Relaxed structures: InAlAsSb

One point defect at a time was put into InAlAsSb: As vacancy (next to 3 Al and 1 In); In vacancy (next to 1 As and 3 Sb). The perfect cell has 32 atoms. Its lattice was held, and the atoms relaxed.

A neutral As vacancy (next to 3 Al and 1 In) in InAlAsSb (R3m), 32-atom cell, spin-polarized, relaxed in r2SCAN (VASP):
{"group": "R3m", "cell": {"a": 8.667, "c": 42.713}, "sites": [["Al", "3a", 0, 0, 0.2465], ["Al", "3a", 0, 0, 0.9979], ["Al", "9b", 0.1671, 0.3342, 0.3299], ["Al", "9b", 0.1766, 0.3532, 0.5773], ["As", "3a", 0, 0, 0.8147], ["As", "9b", 0.168, 0.336, 0.8953], ["As", "9b", 0.179, 0.3581, 0.1511], ["In", "3a", 0, 0, 0.5248], ["In", "3a", 0, 0, 0.7534], ["In", "9b", 0.17, 0.34, 0.0892], ["In", "9b", 0.171, 0.342, 0.8324], ["Sb", "3a", 0, 0, 0.0624], ["Sb", "3a", 0, 0, 0.3091], ["Sb", "9b", 0.0001, 0.5001, 0.3077], ["Sb", "9b", 0.0011, 0.5005, 0.0593]]}

A neutral As vacancy (next to 3 Al and 1 In) in InAlAsSb (R3m), 32-atom cell, spin-polarized, relaxed in PBEsol (VASP):
{"group": "R3m", "cell": {"a": 8.646, "c": 42.562}, "sites": [["Al", "3a", 0, 0, 0.0025], ["Al", "3a", 0, 0, 0.7542], ["Al", "9b", 0.0017, 0.5008, 0.0038], ["Al", "9b", 0.0122, 0.5061, 0.7573], ["As", "3a", 0, 0, 0.1849], ["As", "9b", 0.0032, 0.5016, 0.4383], ["As", "9b", 0.0309, 0.5155, 0.1814], ["In", "3a", 0, 0, 0.2461], ["In", "3a", 0, 0, 0.4708], ["In", "9b", 0.0075, 0.5037, 0.2433], ["In", "9b", 0.011, 0.5055, 0.5011], ["Sb", "3a", 0, 0, 0.6912], ["Sb", "3a", 0, 0, 0.9375], ["Sb", "9b", 0.1667, 0.3333, 0.0264], ["Sb", "9b", 0.1674, 0.3347, 0.2741]]}

A neutral In vacancy (next to 1 As and 3 Sb) in InAlAsSb (R3m), 32-atom cell, spin-polarized, relaxed in r2SCAN (VASP):
{"group": "R3m", "cell": {"a": 8.667, "c": 42.713}, "sites": [["Al", "3a", 0, 0, 0.248], ["Al", "3a", 0, 0, 0.9974], ["Al", "9b", 0.0002, 0.5001, 0.2469], ["Al", "9b", 0.1684, 0.3367, 0.3337], ["As", "3a", 0, 0, 0.564], ["As", "3a", 0, 0, 0.8086], ["As", "9b", 0.0023, 0.5011, 0.8143], ["As", "9b", 0.1668, 0.3335, 0.8975], ["In", "3a", 0, 0, 0.501], ["In", "9b", 0.0128, 0.5064, 0.5006], ["In", "9b", 0.1736, 0.3472, 0.0855], ["Sb", "3a", 0, 0, 0.06], ["Sb", "3a", 0, 0, 0.3126], ["Sb", "9b", 0.0022, 0.5011, 0.3101], ["Sb", "9b", 0.1971, 0.3941, 0.3964]]}

A neutral In vacancy (next to 1 As and 3 Sb) in InAlAsSb (R3m), 32-atom cell, spin-polarized, relaxed in PBEsol (VASP):
{"group": "R3m", "cell": {"a": 8.646, "c": 42.562}, "sites": [["Al", "3a", 0, 0, 0.0025], ["Al", "3a", 0, 0, 0.7521], ["Al", "9b", 0.0037, 0.5019, 0.9989], ["Al", "9b", 0.1667, 0.3335, 0.0865], ["As", "3a", 0, 0, 0.1938], ["As", "3a", 0, 0, 0.4361], ["As", "9b", 0.1668, 0.3336, 0.7695], ["As", "9b", 0.168, 0.336, 0.5191], ["In", "3a", 0, 0, 0.4991], ["In", "9b", 0.016, 0.508, 0.248], ["In", "9b", 0.1743, 0.3487, 0.8332], ["Sb", "3a", 0, 0, 0.687], ["Sb", "3a", 0, 0, 0.9397], ["Sb", "9b", 0.0684, 0.5342, 0.936], ["Sb", "9b", 0.1682, 0.3363, 0.0231]]}
